Computed properties of Ni4PdAg3 (Fmmm)

This crystal was modelled from Pd5Ag3 (Fmmm) by replacing 80% of the Pd by Ni in an ordered pattern.

VASP relaxed the cell in PBEsol, with PBE PAW potentials (Ni, Pd, Ag), a 450 eV cutoff, Gaussian smearing of 0.1 eV. That geometry also served for r2SCAN (VASP). A copy was also relaxed with the machine-learned potential MACE-MPA-0.

Computing times, on virtual CPUs of a shared Intel Xeon server
Method | k-points | One run
PBEsol (VASP) | 8×8×8 | not given
r2SCAN (VASP) | 8×8×8 | not given
MACE-MPA-0 | n/a | under 1 s on 1 CPU
PBEsol+DMFT (w2dynamics) | 8×8×8 | 16 min on 8 CPUs
One run is the wall time to compute the 8-atom cell from scratch, at fixed geometry with those k-points, plus any analysis of its bands, orbitals and charges, which differs between methods. DMFT's k-points and times are for primitive cells, which can have fewer atoms, and one run covers its bands and all the iterations of its loop.

The density of states is a broadened average over interpolated bands, and can be 20% or more from the value at the Fermi level itself. The spins were started parallel, and another order may lie lower.

The crystal is orthorhombic, Fmmm (No. 69), with a = 5.369 Å, b = 7.328 Å, c = 10.759 Å. Its sites are Pd 4a (0, 0, 0); Ni 16j (1/4, 1/4, 0.1213); Ag 4b (0, 0, 1/2), 8i (0, 0, 0.2489).

Property | Method and value
Formation energy (eV/atom) | PBEsol gives 0.212, MACE-MPA-0 gives 0.231
Spin moment per atom (μB) | PBEsol gives 0.23, r2SCAN gives 0.33
Volume per atom (Å³) | PBEsol gives 13.23, MACE-MPA-0 gives 14.12
Bulk modulus (GPa) | MACE-MPA-0 gives 125
Density of states within 0.4 eV of E_F (states/eV per atom) | PBEsol gives 1.43, r2SCAN gives 0.85

It has no band gap in PBEsol, and the states at the Fermi level are mainly Ni d. Dynamical mean-field theory (PBEsol+DMFT in w2dynamics; U = 8.5 eV and J = 0.93 eV on Ni d; U = 5.1 eV and J = 0.7 eV on Pd d) describes the paramagnet at 600 K. Such results depend on U and J. The paramagnet is a Fermi liquid. It has a mass enhancement of 3.6 and no large unscreened d moment.

At 0 K, MACE-MPA-0 finds it unstable, with imaginary vibration in a supercell of 64 atoms (down to 39i cm⁻¹). In PBEsol it is unstable against its elements.